Relaxed structures: Bi2S2Se

In Bi2S2Se, every Bi atom was replaced by P, As or Sb. Each began in the structure of Bi2S2Se, and the atoms and the lattice relaxed within its symmetry.

Bi2S2Se (Immm), relaxed in PBEsol (VASP):
{"group": "Immm", "cell": {"a": 4.069, "b": 5.532, "c": 13.08}, "sites": [["Bi", "4i", 0, 0, 0.1596], ["S", "4j", 0, 0.5, 0.1951], ["Se", "2b", 0, 0.5, 0.5]]}

Bi2S2Se (Immm), relaxed in WC (GPAW):
{"group": "Immm", "cell": {"a": 4.07, "b": 5.537, "c": 13.087}, "sites": [["Bi", "4i", 0, 0, 0.1595], ["S", "4j", 0, 0.5, 0.195], ["Se", "2b", 0, 0.5, 0.5]]}

Bi2S2Se (Immm), relaxed in MS-B86bl (VASP):
{"group": "Immm", "cell": {"a": 4.114, "b": 5.584, "c": 13.306}, "sites": [["Bi", "4i", 0, 0, 0.1585], ["S", "4j", 0, 0.5, 0.1978], ["Se", "2b", 0, 0.5, 0.5]]}

Bi2S2Se (Immm), relaxed in r2SCAN0 (VASP):
{"group": "Immm", "cell": {"a": 4.076, "b": 5.528, "c": 13.138}, "sites": [["Bi", "4i", 0, 0, 0.1592], ["S", "4j", 0, 0.5, 0.1969], ["Se", "2b", 0, 0.5, 0.5]]}

Bi2S2Se (Immm), relaxed in LDA (SIESTA):
{"group": "Immm", "cell": {"a": 4.07, "b": 5.55, "c": 13.105}, "sites": [["Bi", "4i", 0, 0, 0.1591], ["S", "4j", 0, 0.5, 0.195], ["Se", "2b", 0, 0.5, 0.5]]}

P2S2Se (Immm), unstable to distortion according to a learned potential, relaxed in MS-B86bl (VASP):
{"group": "Immm", "cell": {"a": 3.484, "b": 4.926, "c": 10.861}, "sites": [["P", "4i", 0, 0, 0.1744], ["S", "4j", 0, 0.5, 0.1773], ["Se", "2b", 0, 0.5, 0.5]]}

P2S2Se (Immm), unstable to distortion according to a learned potential, relaxed in LDA (SIESTA):
{"group": "Immm", "cell": {"a": 3.482, "b": 4.874, "c": 10.676}, "sites": [["P", "4i", 0, 0, 0.1759], ["S", "4j", 0, 0.5, 0.172], ["Se", "2b", 0, 0.5, 0.5]]}

As2S2Se (Immm), unstable to distortion according to a learned potential, relaxed in PBEsol (VASP):
{"group": "Immm", "cell": {"a": 3.665, "b": 5.084, "c": 11.394}, "sites": [["As", "4i", 0, 0, 0.1686], ["S", "4j", 0, 0.5, 0.1782], ["Se", "2b", 0, 0.5, 0.5]]}

As2S2Se (Immm), unstable to distortion according to a learned potential, relaxed in MS-B86bl (VASP):
{"group": "Immm", "cell": {"a": 3.703, "b": 5.134, "c": 11.697}, "sites": [["As", "4i", 0, 0, 0.1655], ["S", "4j", 0, 0.5, 0.1844], ["Se", "2b", 0, 0.5, 0.5]]}

As2S2Se (Immm), unstable to distortion according to a learned potential, relaxed in LDA (SIESTA):
{"group": "Immm", "cell": {"a": 3.683, "b": 5.13, "c": 11.274}, "sites": [["As", "4i", 0, 0, 0.1714], ["S", "4j", 0, 0.5, 0.1724], ["Se", "2b", 0, 0.5, 0.5]]}

Sb2S2Se (Immm), unstable to distortion according to a learned potential, relaxed in PBEsol (VASP):
{"group": "Immm", "cell": {"a": 3.949, "b": 5.423, "c": 12.33}, "sites": [["S", "4j", 0, 0.5, 0.1842], ["Sb", "4i", 0, 0, 0.1643], ["Se", "2b", 0, 0.5, 0.5]]}

Sb2S2Se (Immm), unstable to distortion according to a learned potential, relaxed in WC (GPAW):
{"group": "Immm", "cell": {"a": 3.949, "b": 5.425, "c": 12.348}, "sites": [["S", "4j", 0, 0.5, 0.1845], ["Sb", "4i", 0, 0, 0.1641], ["Se", "2b", 0, 0.5, 0.5]]}

Sb2S2Se (Immm), unstable to distortion according to a learned potential, relaxed in MS-B86bl (VASP):
{"group": "Immm", "cell": {"a": 3.992, "b": 5.475, "c": 12.629}, "sites": [["S", "4j", 0, 0.5, 0.189], ["Sb", "4i", 0, 0, 0.1623], ["Se", "2b", 0, 0.5, 0.5]]}

Sb2S2Se (Immm), unstable to distortion according to a learned potential, relaxed in r2SCAN0 (VASP):
{"group": "Immm", "cell": {"a": 3.943, "b": 5.409, "c": 12.508}, "sites": [["S", "4j", 0, 0.5, 0.1888], ["Sb", "4i", 0, 0, 0.1627], ["Se", "2b", 0, 0.5, 0.5]]}

Sb2S2Se (Immm), unstable to distortion according to a learned potential, relaxed in LDA (SIESTA):
{"group": "Immm", "cell": {"a": 3.953, "b": 5.462, "c": 12.243}, "sites": [["S", "4j", 0, 0.5, 0.1804], ["Sb", "4i", 0, 0, 0.1657], ["Se", "2b", 0, 0.5, 0.5]]}
